Relaxed structures: Mn3Ir5

In Mn3Ir5, one Mn atom in 12 (next to 10 Ir and 2 Mn) was replaced by Co or Cu. All runs used one cell of 32 atoms, in which the atoms and the lattice relaxed.

Mn3Ir5 (Cmmm), spin-polarized, relaxed in r2SCAN:
{"group": "Cmmm", "cell": {"a": 7.341, "b": 7.792, "c": 3.886}, "sites": [["Ir", "2b", 0, 0.5, 0], ["Ir", "4e", 0.25, 0.25, 0], ["Ir", "4h", 0.2409, 0, 0.5], ["Mn", "2a", 0, 0, 0], ["Mn", "4j", 0, 0.2647, 0.5]]}

Mn3Ir5 (Cmmm), spin-polarized, relaxed in PBEsol (doubtful):
{"group": "Cmmm", "cell": {"a": 7.381, "b": 7.564, "c": 3.768}, "sites": [["Ir", "2b", 0, 0.5, 0], ["Ir", "4e", 0.25, 0.25, 0], ["Ir", "4h", 0.2428, 0, 0.5], ["Mn", "2a", 0, 0, 0], ["Mn", "4j", 0, 0.2518, 0.5]]}

Co substituting for Mn (next to 10 Ir and 2 Mn) in Mn3Ir5 (Cmmm), 1 in 12, spin-polarized, relaxed in r2SCAN:
{"group": "Fmm2", "cell": {"a": 7.75, "b": 14.723, "c": 15.533}, "sites": [["Co", "4a", 0, 0, 0.1203], ["Ir", "8b", 0.25, 0.25, 0.2506], ["Ir", "8c", 0, 0.1197, 0.7498], ["Ir", "8c", 0, 0.1223, 0.2499], ["Ir", "8c", 0, 0.128, 0.0014], ["Ir", "8c", 0, 0.1289, 0.4997], ["Ir", "8d", 0.2477, 0, 0.0011], ["Ir", "16e", 0.2482, 0.1257, 0.1247], ["Ir", "16e", 0.2499, 0.1243, 0.3749], ["Mn", "4a", 0, 0, 0.382], ["Mn", "4a", 0, 0, 0.6179], ["Mn", "4a", 0, 0, 0.881], ["Mn", "8b", 0.25, 0.25, 0.4998], ["Mn", "8c", 0, 0.2486, 0.6317], ["Mn", "8c", 0, 0.2495, 0.8683], ["Mn", "8d", 0.2456, 0, 0.2479]]}

Co substituting for Mn (next to 10 Ir and 2 Mn) in Mn3Ir5 (Cmmm), 1 in 12, spin-polarized, relaxed in PBEsol (doubtful):
{"group": "Fmm2", "cell": {"a": 7.522, "b": 14.727, "c": 15.111}, "sites": [["Co", "4a", 0, 0, 0.1262], ["Ir", "8b", 0.25, 0.25, 0.25], ["Ir", "8c", 0, 0.1203, 0.7499], ["Ir", "8c", 0, 0.1209, 0.2501], ["Ir", "8c", 0, 0.1293, 0.0002], ["Ir", "8c", 0, 0.1296, 0.5003], ["Ir", "8d", 0.2494, 0, 0.5001], ["Ir", "16e", 0.2488, 0.1254, 0.6249], ["Ir", "16e", 0.2497, 0.1248, 0.8751], ["Mn", "4a", 0, 0, 0.3795], ["Mn", "4a", 0, 0, 0.622], ["Mn", "4a", 0, 0, 0.8786], ["Mn", "8b", 0.25, 0.25, 0.4991], ["Mn", "8c", 0, 0.2493, 0.6262], ["Mn", "8c", 0, 0.2495, 0.8748], ["Mn", "8d", 0.246, 0, 0.2461]]}

Cu substituting for Mn (next to 10 Ir and 2 Mn) in Mn3Ir5 (Cmmm), 1 in 12, spin-polarized, relaxed in r2SCAN:
{"group": "Fmm2", "cell": {"a": 7.758, "b": 14.689, "c": 15.547}, "sites": [["Cu", "4a", 0, 0, 0.3764], ["Ir", "8b", 0.25, 0.25, 0.2495], ["Ir", "8c", 0, 0.1187, 0.75], ["Ir", "8c", 0, 0.1233, 0.2489], ["Ir", "8c", 0, 0.1287, 0.4985], ["Ir", "8c", 0, 0.1295, 0.0004], ["Ir", "8d", 0.2498, 0, 0.5], ["Ir", "16e", 0.2494, 0.1264, 0.3759], ["Ir", "16e", 0.2498, 0.1243, 0.1253], ["Mn", "4a", 0, 0, 0.1171], ["Mn", "4a", 0, 0, 0.6179], ["Mn", "4a", 0, 0, 0.883], ["Mn", "8b", 0.25, 0.25, 0.0006], ["Mn", "8c", 0, 0.2482, 0.8677], ["Mn", "8c", 0, 0.2488, 0.6318], ["Mn", "8d", 0.2438, 0, 0.253]]}

Cu substituting for Mn (next to 10 Ir and 2 Mn) in Mn3Ir5 (Cmmm), 1 in 12, spin-polarized, relaxed in PBEsol (doubtful):
{"group": "Fmm2", "cell": {"a": 7.544, "b": 14.716, "c": 15.151}, "sites": [["Cu", "4a", 0, 0, 0.1239], ["Ir", "8b", 0.25, 0.25, 0.2502], ["Ir", "8c", 0, 0.1206, 0.7502], ["Ir", "8c", 0, 0.1229, 0.2513], ["Ir", "8c", 0, 0.13, 0.4998], ["Ir", "8c", 0, 0.1307, 0.999], ["Ir", "8d", 0.2467, 0, 0.4989], ["Ir", "16e", 0.2474, 0.1273, 0.6244], ["Ir", "16e", 0.2496, 0.125, 0.8753], ["Mn", "4a", 0, 0, 0.3809], ["Mn", "4a", 0, 0, 0.6205], ["Mn", "4a", 0, 0, 0.8805], ["Mn", "8b", 0.25, 0.25, 0.4992], ["Mn", "8c", 0, 0.2493, 0.6267], ["Mn", "8c", 0, 0.2496, 0.8741], ["Mn", "8d", 0.2458, 0, 0.2483]]}
